Relaxed structures: CsRb3K2As2

A uniaxial stress strained CsRb3K2As2 along [0001]. Positive strain is tensile. The atoms and the rest of the lattice relaxed, so that the only stress is the imposed one.

CsRb3K2As2 (P3m1), -2% uniaxial strain along [0001], relaxed in r2SCAN:
{"group": "P3m1", "cell": {"a": 5.923, "c": 10.829}, "sites": [["As", "1a", 0, 0, 0.6619], ["As", "1b", "1/3", "2/3", 0.1701], ["Cs", "1a", 0, 0, 0.0011], ["K", "1c", "2/3", "1/3", 0.1719], ["K", "1c", "2/3", "1/3", 0.6591], ["Rb", "1a", 0, 0, 0.336], ["Rb", "1b", "1/3", "2/3", 0.4978], ["Rb", "1b", "1/3", "2/3", 0.8325]]}

CsRb3K2As2 (P3m1), -2% uniaxial strain along [0001], relaxed in PBEsol:
{"group": "P3m1", "cell": {"a": 5.87, "c": 10.683}, "sites": [["As", "1a", 0, 0, 0.6625], ["As", "1b", "1/3", "2/3", 0.1686], ["Cs", "1a", 0, 0, 0.0004], ["K", "1c", "2/3", "1/3", 0.1715], ["K", "1c", "2/3", "1/3", 0.6605], ["Rb", "1a", 0, 0, 0.3368], ["Rb", "1b", "1/3", "2/3", 0.4965], ["Rb", "1b", "1/3", "2/3", 0.8335]]}

CsRb3K2As2 (P3m1), -1% uniaxial strain along [0001], relaxed in r2SCAN:
{"group": "P3m1", "cell": {"a": 5.913, "c": 10.94}, "sites": [["As", "1a", 0, 0, 0.662], ["As", "1b", "1/3", "2/3", 0.1705], ["Cs", "1a", 0, 0, 0.0014], ["K", "1c", "2/3", "1/3", 0.1721], ["K", "1c", "2/3", "1/3", 0.6591], ["Rb", "1a", 0, 0, 0.3358], ["Rb", "1b", "1/3", "2/3", 0.4978], ["Rb", "1b", "1/3", "2/3", 0.8317]]}

CsRb3K2As2 (P3m1), -1% uniaxial strain along [0001], relaxed in PBEsol:
{"group": "P3m1", "cell": {"a": 5.859, "c": 10.792}, "sites": [["As", "1a", 0, 0, 0.6625], ["As", "1b", "1/3", "2/3", 0.1689], ["Cs", "1a", 0, 0, 0.0007], ["K", "1c", "2/3", "1/3", 0.1716], ["K", "1c", "2/3", "1/3", 0.6604], ["Rb", "1a", 0, 0, 0.3367], ["Rb", "1b", "1/3", "2/3", 0.4966], ["Rb", "1b", "1/3", "2/3", 0.8328]]}

CsRb3K2As2 (P3m1), +1% uniaxial strain along [0001], relaxed in r2SCAN:
{"group": "P3m1", "cell": {"a": 5.891, "c": 11.161}, "sites": [["As", "1a", 0, 0, 0.662], ["As", "1b", "1/3", "2/3", 0.1715], ["Cs", "1a", 0, 0, 0.0023], ["K", "1c", "2/3", "1/3", 0.1725], ["K", "1c", "2/3", "1/3", 0.6589], ["Rb", "1a", 0, 0, 0.3354], ["Rb", "1b", "1/3", "2/3", 0.498], ["Rb", "1b", "1/3", "2/3", 0.8297]]}

CsRb3K2As2 (P3m1), +1% uniaxial strain along [0001], relaxed in PBEsol:
{"group": "P3m1", "cell": {"a": 5.837, "c": 11.01}, "sites": [["As", "1a", 0, 0, 0.6624], ["As", "1b", "1/3", "2/3", 0.1697], ["Cs", "1a", 0, 0, 0.0016], ["K", "1c", "2/3", "1/3", 0.172], ["K", "1c", "2/3", "1/3", 0.6603], ["Rb", "1a", 0, 0, 0.3362], ["Rb", "1b", "1/3", "2/3", 0.497], ["Rb", "1b", "1/3", "2/3", 0.831]]}

CsRb3K2As2 (P3m1), +2% uniaxial strain along [0001], relaxed in r2SCAN:
{"group": "P3m1", "cell": {"a": 5.88, "c": 11.271}, "sites": [["As", "1a", 0, 0, 0.662], ["As", "1b", "1/3", "2/3", 0.1722], ["Cs", "1a", 0, 0, 0.0029], ["K", "1c", "2/3", "1/3", 0.1728], ["K", "1c", "2/3", "1/3", 0.6588], ["Rb", "1a", 0, 0, 0.3351], ["Rb", "1b", "1/3", "2/3", 0.4982], ["Rb", "1b", "1/3", "2/3", 0.8283]]}

CsRb3K2As2 (P3m1), +2% uniaxial strain along [0001], relaxed in PBEsol:
{"group": "P3m1", "cell": {"a": 5.826, "c": 11.119}, "sites": [["As", "1a", 0, 0, 0.6624], ["As", "1b", "1/3", "2/3", 0.1703], ["Cs", "1a", 0, 0, 0.0021], ["K", "1c", "2/3", "1/3", 0.1722], ["K", "1c", "2/3", "1/3", 0.6602], ["Rb", "1a", 0, 0, 0.3359], ["Rb", "1b", "1/3", "2/3", 0.4973], ["Rb", "1b", "1/3", "2/3", 0.8299]]}

CsRb3K2As2 (P3m1), +2% uniaxial strain along [0001], other dimensions held, relaxed in r2SCAN:
{"group": "P3m1", "cell": {"a": 5.902, "c": 11.271}, "sites": [["As", "1a", 0, 0, 0.6619], ["As", "1b", "1/3", "2/3", 0.1721], ["Cs", "1a", 0, 0, 0.0028], ["K", "1c", "2/3", "1/3", 0.1728], ["K", "1c", "2/3", "1/3", 0.6588], ["Rb", "1a", 0, 0, 0.3353], ["Rb", "1b", "1/3", "2/3", 0.498], ["Rb", "1b", "1/3", "2/3", 0.8285]]}

CsRb3K2As2 (P3m1), +2% uniaxial strain along [0001], other dimensions held, relaxed in PBEsol:
{"group": "P3m1", "cell": {"a": 5.848, "c": 11.119}, "sites": [["As", "1a", 0, 0, 0.6624], ["As", "1b", "1/3", "2/3", 0.1701], ["Cs", "1a", 0, 0, 0.002], ["K", "1c", "2/3", "1/3", 0.1723], ["K", "1c", "2/3", "1/3", 0.6602], ["Rb", "1a", 0, 0, 0.3361], ["Rb", "1b", "1/3", "2/3", 0.4971], ["Rb", "1b", "1/3", "2/3", 0.8301]]}
